Relaxed structures: Ca3PdAl3Ge2

In Ca3PdAl3Ge2, a fraction x of the Ca atoms was replaced by Sr. Every composition used one cell of 9 atoms with 3 of these sites, and the atoms and the lattice relaxed.

Ca3PdAl3Ge2 (P-62m), relaxed in PBEsol (our DFT code):
{"group": "P-62m", "cell": {"a": 6.924, "c": 4.324}, "sites": [["Al", "3g", 0, 0.7668, 0.5], ["Ca", "3f", 0, 0.4246, 0], ["Ge", "2d", "1/3", "2/3", 0.5], ["Pd", "1a", 0, 0, 0]]}

Ca3PdAl3Ge2 (P-62m), relaxed in SG4 (VASP):
{"group": "P-62m", "cell": {"a": 6.924, "c": 4.334}, "sites": [["Al", "3g", 0, 0.7668, 0.5], ["Ca", "3f", 0, 0.4249, 0], ["Ge", "2d", "1/3", "2/3", 0.5], ["Pd", "1a", 0, 0, 0]]}

Ca3PdAl3Ge2 (P-62m), relaxed in LDA (VASP):
{"group": "P-62m", "cell": {"a": 6.867, "c": 4.273}, "sites": [["Al", "3g", 0, 0.7664, 0.5], ["Ca", "3f", 0, 0.4245, 0], ["Ge", "2d", "1/3", "2/3", 0.5], ["Pd", "1a", 0, 0, 0]]}

Ca3PdAl3Ge2 (P-62m), relaxed in HSE06 (our DFT code):
{"group": "P-62m", "cell": {"a": 6.98, "c": 4.368}, "sites": [["Al", "3g", 0, 0.7668, 0.5], ["Ca", "3f", 0, 0.4248, 0], ["Ge", "2d", "1/3", "2/3", 0.5], ["Pd", "1a", 0, 0, 0]]}

SrCa2PdAl3Ge2 (Amm2), relaxed in PBEsol (our DFT code):
{"group": "Amm2", "cell": {"a": 4.402, "b": 12.193, "c": 6.964}, "sites": [["Al", "2b", 0.5, 0, 0.7729], ["Al", "4e", 0.5, 0.1171, 0.1138], ["Ca", "4d", 0, 0.2113, 0.7893], ["Ge", "4e", 0.5, 0.1718, 0.5005], ["Pd", "2a", 0, 0, 0.9929], ["Sr", "2a", 0, 0, 0.4271]]}

SrCa2PdAl3Ge2 (Amm2), relaxed in SG4 (VASP):
{"group": "Amm2", "cell": {"a": 4.41, "b": 12.189, "c": 6.965}, "sites": [["Al", "2b", 0.5, 0, 0.7727], ["Al", "4e", 0.5, 0.117, 0.1139], ["Ca", "4d", 0, 0.2115, 0.7891], ["Ge", "4e", 0.5, 0.1717, 0.5006], ["Pd", "2a", 0, 0, 0.9929], ["Sr", "2a", 0, 0, 0.4273]]}

SrCa2PdAl3Ge2 (Amm2), relaxed in LDA (VASP):
{"group": "Amm2", "cell": {"a": 4.354, "b": 12.091, "c": 6.905}, "sites": [["Al", "2b", 0.5, 0, 0.7727], ["Al", "4e", 0.5, 0.1172, 0.114], ["Ca", "4d", 0, 0.2111, 0.7892], ["Ge", "4e", 0.5, 0.172, 0.5004], ["Pd", "2a", 0, 0, 0.9929], ["Sr", "2a", 0, 0, 0.4272]]}

SrCa2PdAl3Ge2 (Amm2), relaxed in HSE06 (our DFT code):
{"group": "Amm2", "cell": {"a": 4.453, "b": 12.292, "c": 7.015}, "sites": [["Al", "2b", 0.5, 0, 0.7742], ["Al", "4e", 0.5, 0.1172, 0.1137], ["Ca", "4d", 0, 0.2113, 0.7891], ["Ge", "4e", 0.5, 0.1717, 0.5002], ["Pd", "2a", 0, 0, 0.9925], ["Sr", "2a", 0, 0, 0.4272]]}

Sr2CaPdAl3Ge2 (Amm2), relaxed in PBEsol (our DFT code):
{"group": "Amm2", "cell": {"a": 4.47, "b": 12.259, "c": 7.085}, "sites": [["Al", "2b", 0.5, 0, 0.7681], ["Al", "4e", 0.5, 0.112, 0.1167], ["Ca", "2a", 0, 0, 0.4207], ["Ge", "4e", 0.5, 0.1599, 0.4982], ["Pd", "2a", 0, 0, 0.0066], ["Sr", "4d", 0, 0.2125, 0.7873]]}

Sr2CaPdAl3Ge2 (Amm2), relaxed in LDA (VASP):
{"group": "Amm2", "cell": {"a": 4.426, "b": 12.157, "c": 7.024}, "sites": [["Al", "2b", 0.5, 0, 0.232], ["Al", "4e", 0.5, 0.1121, 0.8831], ["Ca", "2a", 0, 0, 0.5795], ["Ge", "4e", 0.5, 0.1596, 0.5019], ["Pd", "2a", 0, 0, 0.9931], ["Sr", "4d", 0, 0.2125, 0.2127]]}

Sr2CaPdAl3Ge2 (Amm2), relaxed in HSE06 (our DFT code):
{"group": "Amm2", "cell": {"a": 4.526, "b": 12.352, "c": 7.143}, "sites": [["Al", "2b", 0.5, 0, 0.7678], ["Al", "4e", 0.5, 0.1116, 0.1162], ["Ca", "2a", 0, 0, 0.4206], ["Ge", "4e", 0.5, 0.1599, 0.4986], ["Pd", "2a", 0, 0, 0.0071], ["Sr", "4d", 0, 0.2126, 0.7874]]}

Sr3PdAl3Ge2 (P-62m), relaxed in PBEsol (our DFT code):
{"group": "P-62m", "cell": {"a": 7.15, "c": 4.545}, "sites": [["Al", "3g", 0, 0.7734, 0.5], ["Ge", "2d", "1/3", "2/3", 0.5], ["Pd", "1a", 0, 0, 0], ["Sr", "3f", 0, 0.4236, 0]]}

Sr3PdAl3Ge2 (P-62m), relaxed in SG4 (VASP):
{"group": "P-62m", "cell": {"a": 7.148, "c": 4.553}, "sites": [["Al", "3g", 0, 0.7733, 0.5], ["Ge", "2d", "1/3", "2/3", 0.5], ["Pd", "1a", 0, 0, 0], ["Sr", "3f", 0, 0.4239, 0]]}

Sr3PdAl3Ge2 (P-62m), relaxed in LDA (VASP):
{"group": "P-62m", "cell": {"a": 7.09, "c": 4.503}, "sites": [["Al", "3g", 0, 0.7732, 0.5], ["Ge", "2d", "1/3", "2/3", 0.5], ["Pd", "1a", 0, 0, 0], ["Sr", "3f", 0, 0.4236, 0]]}

Sr3PdAl3Ge2 (P-62m), relaxed in HSE06 (our DFT code):
{"group": "P-62m", "cell": {"a": 7.211, "c": 4.601}, "sites": [["Al", "3g", 0, 0.7739, 0.5], ["Ge", "2d", "1/3", "2/3", 0.5], ["Pd", "1a", 0, 0, 0], ["Sr", "3f", 0, 0.4236, 0]]}
